Computed properties of TaFeB4 (P6/mmm)

The starting structure is a calculated one from the Open Quantum Materials Database.

Our DFT code relaxed the cell in r2SCAN, with our DFT code's soft PAW datasets, plane waves to 500 eV, Gaussian smearing of 0.1 eV. That geometry also served for the hybrid HSE06 (our DFT code) and PBEsol+SOC (VASP). A copy was also relaxed with PBEsol (our DFT code).

Computing times, on virtual CPUs of a shared AMD EPYC server
Method | k-points | One run
r2SCAN (our DFT code) | 14×14×6 | 29 s on 1 CPU
r2SCAN (VASP) | 14×14×6 | not given
PBEsol (our DFT code) | 14×14×6 | 18 s on 1 CPU
PBEsol+SOC (VASP) | 14×14×6 | not given
r2SCAN+rVV10 (our DFT code) | 14×14×6 | 18 s on 1 CPU
OFR2 (VASP) | 14×14×6 | not given
r2SCAN-L (VASP) | 14×14×6 | not given
HSE06 (our DFT code) | 13×13×6 | 76 s on 4 CPUs
PBEsol+DMFT (w2dynamics) | 12×12×6 | not given
One run is the wall time to compute the 6-atom cell from scratch, at fixed geometry with those k-points, plus any analysis of its bands, orbitals and charges, which differs between methods. DMFT's k-points and times are for primitive cells, which can have fewer atoms, and one run covers its bands and all the iterations of its loop.

The properties listed below are for a state with no moment on Fe. HSE06 tends to make a metal's bands too wide and its moments too large, so a GGA is often nearer to measurement. The density of states is a broadened average over interpolated bands, and can be 20% or more from the value at the Fermi level itself.

The crystal is hexagonal (P6/mmm). Its primitive cell in POSCAR format:
TaFeB4
1.0
3.0805 0 0
-1.5402 2.6678 0
0 0 5.8664
B Fe Ta
4 1 1
Direct
0.3333 0.6667 0.2781
0.6667 0.3333 0.7219
0.6667 0.3333 0.2781
0.3333 0.6667 0.7219
0 0 0.5
0 0 0

At 0 K, PBEsol finds no imaginary vibration at the zone centre, though the machine-learned potential PET-OMat-S finds it unstable, with imaginary vibration at the zone centre (down to 150i cm⁻¹).

Property | Method and value
Formation energy (eV/atom) | r2SCAN gives −0.333, PBEsol gives −0.481
Volume per atom (Å³) | r2SCAN gives 8.04, PBEsol gives 7.95
Bulk modulus (GPa) | PBEsol gives 323
Density of states at E_F (states/eV per atom) | r2SCAN gives 0.32, HSE06 gives 0.23, PBEsol gives 0.36, PBEsol+SOC gives 0.39
Shear modulus (GPa) | PBEsol gives 207
Debye temperature from elasticity (K) | PBEsol gives 762
Highest phonon at Γ (cm⁻¹) | PBEsol gives 817

It has no band gap in r2SCAN, and the states at the Fermi level are mainly Fe d. It has none in HSE06 either. Dynamical mean-field theory (PBEsol+DMFT in w2dynamics; U = 6.6 eV and J = 0.82 eV on Fe d) describes the paramagnet at 600 K. Such results depend on U and J. The paramagnet is a Fermi liquid. It has a mass enhancement of 1.3 and no large unscreened d moment.